Relaxed structures: SnO2

In SnO2 at 8 GPa, every Sn atom was replaced by Si or Ti. Each began in the structure of SnO2, and the atoms and the lattice relaxed at 8 GPa within its symmetry.

SnO2 (Pa-3), at 8 GPa, relaxed in PBE (VASP):
{"group": "Pa-3", "cell": {"a": 5.109}, "sites": [["O", "8c", 0.1596, 0.6596, 0.8404], ["Sn", "4a", 0, 0, 0]]}

SiO2 (Pa-3), at 8 GPa, relaxed in PBE (VASP):
{"group": "Pa-3", "cell": {"a": 4.451}, "sites": [["O", "8c", 0.1558, 0.6558, 0.8442], ["Si", "4a", 0, 0, 0]]}

TiO2 (Pa-3), at 8 GPa, relaxed in PBE (VASP):
{"group": "Pa-3", "cell": {"a": 4.848}, "sites": [["O", "8c", 0.1584, 0.6584, 0.8416], ["Ti", "4a", 0, 0, 0]]}
